Relaxed structures: MgFeClBr3

In a sheet of MgFeClBr3, a fraction x of the Br atoms was replaced by I. Every composition used one cell of 12 atoms with 6 of these sites, and the atoms and the in-plane lattice relaxed.

A sheet of MgFeClBr3, spin-polarized, relaxed in r2SCAN (VASP):
12
Lattice="-6.5366 3.7231 0 0 -7.4462 0 0 0 16.0804" pbc="T T F"
Br -4.319 -3.723 6.465
Br -4.319 0 6.465
Cl -1.096 -5.585 6.672
Cl -1.096 -1.862 6.672
Fe -3.26 -5.585 7.989
Mg -0.027 -3.723 7.96
Fe -3.26 -1.862 7.989
Mg -0.027 0 7.96
Br -2.209 -3.723 9.501
Br -5.431 -1.862 9.47
Br -2.209 0 9.501
Br -5.431 1.862 9.47

A sheet of MgFeClI2Br, spin-polarized, relaxed in r2SCAN (VASP):
12
Lattice="-6.7858 3.8871 0 0 -7.7742 0 0 0 16.1524" pbc="T T F"
I -4.438 -3.887 6.342
I -4.438 0 6.342
Cl -1.142 -5.831 6.836
Cl -1.142 -1.944 6.836
Mg -0.036 -3.887 8.046
Mg -0.036 0 8.046
Fe -3.377 -5.831 8.084
Fe -3.377 -1.944 8.084
Br -5.641 -1.944 9.474
Br -5.641 1.944 9.474
I -2.33 -3.887 9.819
I -2.33 0 9.819

A sheet of MgFeClI2Br, spin-polarized, relaxed in PBEsol (VASP):
12
Lattice="-6.6546 3.8336 0 0 -7.6673 0 0 0 16.1524" pbc="T T F"
I -4.337 -3.834 6.373
I -4.337 0 6.373
Cl -1.15 -5.75 6.826
Cl -1.15 -1.917 6.826
Mg -0.035 -3.834 8.039
Mg -0.035 0 8.039
Fe -3.31 -5.75 8.087
Fe -3.31 -1.917 8.087
Br -5.508 -1.917 9.48
Br -5.508 1.917 9.48
I -2.296 -3.834 9.795
I -2.296 0 9.795

A sheet of Mg2Fe2Cl2I5Br, spin-polarized, relaxed in r2SCAN (VASP):
12
Lattice="-6.8843 3.923 0 0 -7.846 0 0 0 16.1873" pbc="T T F"
I -4.502 -3.917 6.367
I -4.502 -0.006 6.367
Cl -1.143 -5.885 6.849
Cl -1.17 -1.962 6.823
Mg -0.057 -3.89 8.027
Mg -0.057 -0.033 8.027
Fe -3.42 -5.885 8.079
Fe -3.429 -1.962 8.105
Br -5.721 1.962 9.442
I -5.716 -1.962 9.74
I -2.352 -3.927 9.794
I -2.352 0.004 9.794

A sheet of Mg2Fe2Cl2I5Br, spin-polarized, relaxed in PBEsol (VASP):
12
Lattice="-6.7432 3.8653 0 0 -7.7306 0 0 0 16.1873" pbc="T T F"
I -4.392 -3.858 6.402
I -4.392 -0.008 6.402
Cl -1.158 -5.798 6.838
Cl -1.18 -1.933 6.811
Mg -0.056 -3.832 8.01
Mg -0.056 -0.033 8.01
Fe -3.344 -5.798 8.092
Fe -3.363 -1.933 8.114
Br -5.575 1.933 9.449
I -5.58 -1.933 9.736
I -2.31 -3.87 9.776
I -2.31 0.004 9.776

A sheet of MgFeClI3, spin-polarized, relaxed in r2SCAN (VASP):
12
Lattice="-6.9656 3.9684 0 0 -7.9369 0 0 0 16.2223" pbc="T T F"
I -4.556 -3.968 6.393
I -4.556 0 6.393
Cl -1.168 -5.953 6.834
Cl -1.168 -1.984 6.834
Mg -0.082 -3.968 8.004
Mg -0.082 0 8.004
Fe -3.463 -5.953 8.103
Fe -3.463 -1.984 8.103
I -5.78 -1.984 9.707
I -5.78 1.984 9.707
I -2.365 -3.968 9.773
I -2.365 0 9.773

A sheet of MgFeClI3, spin-polarized, relaxed in PBEsol (VASP):
12
Lattice="-6.8202 3.9015 0 0 -7.8031 0 0 0 16.2223" pbc="T T F"
I -4.442 -3.902 6.433
I -4.442 0 6.433
Cl -1.186 -5.852 6.818
Cl -1.186 -1.951 6.818
Mg -0.081 -3.902 7.976
Mg -0.081 0 7.976
Fe -3.394 -5.852 8.123
Fe -3.394 -1.951 8.123
I -5.634 -1.951 9.704
I -5.634 1.951 9.704
I -2.314 -3.902 9.759
I -2.314 0 9.759
